Relaxed structures: Sr2FeI6

In Sr2FeI6, every Sr atom was replaced by Ca, Ba or Pb. Each began in the structure of Sr2FeI6, and the atoms and the lattice relaxed within its symmetry.

Sr2FeI6 (Fm-3m), unstable to distortion according to a learned potential, relaxed in LDA (Quantum ESPRESSO):
{"group": "Fm-3m", "cell": {"a": 10.417}, "sites": [["Fe", "4a", 0, 0, 0], ["I", "24e", 0, 0, 0.2429], ["Sr", "8c", 0.25, 0.25, 0.25]]}

Sr2FeI6 (Fm-3m), unstable to distortion according to a learned potential, relaxed in PBE (VASP):
{"group": "Fm-3m", "cell": {"a": 10.815}, "sites": [["Fe", "4a", 0, 0, 0], ["I", "24e", 0, 0, 0.2413], ["Sr", "8c", 0.25, 0.25, 0.25]]}

Ca2FeI6 (Fm-3m), unstable to distortion according to a learned potential, relaxed in LDA (Quantum ESPRESSO):
{"group": "Fm-3m", "cell": {"a": 10.319}, "sites": [["Ca", "8c", 0.25, 0.25, 0.25], ["Fe", "4a", 0, 0, 0], ["I", "24e", 0, 0, 0.2436]]}

Ba2FeI6 (Fm-3m), unstable to distortion according to a learned potential, relaxed in LDA (Quantum ESPRESSO):
{"group": "Fm-3m", "cell": {"a": 10.526}, "sites": [["Ba", "8c", 0.25, 0.25, 0.25], ["Fe", "4a", 0, 0, 0], ["I", "24e", 0, 0, 0.2422]]}

Pb2FeI6 (Fm-3m), unstable to distortion according to a learned potential, relaxed in LDA (Quantum ESPRESSO):
{"group": "Fm-3m", "cell": {"a": 10.287}, "sites": [["Fe", "4a", 0, 0, 0], ["I", "24e", 0, 0, 0.243], ["Pb", "8c", 0.25, 0.25, 0.25]]}

Pb2FeI6 (Fm-3m), unstable to distortion according to a learned potential, relaxed in PBE (VASP):
{"group": "Fm-3m", "cell": {"a": 10.697}, "sites": [["Fe", "4a", 0, 0, 0], ["I", "24e", 0, 0, 0.2407], ["Pb", "8c", 0.25, 0.25, 0.25]]}

Ca2FeI6 (Fm-3m), held on the lattice of Sr2FeI6, relaxed in LDA (Quantum ESPRESSO):
{"group": "Fm-3m", "cell": {"a": 10.415}, "sites": [["Ca", "8c", 0.25, 0.25, 0.25], ["Fe", "4a", 0, 0, 0], ["I", "24e", 0, 0, 0.2424]]}
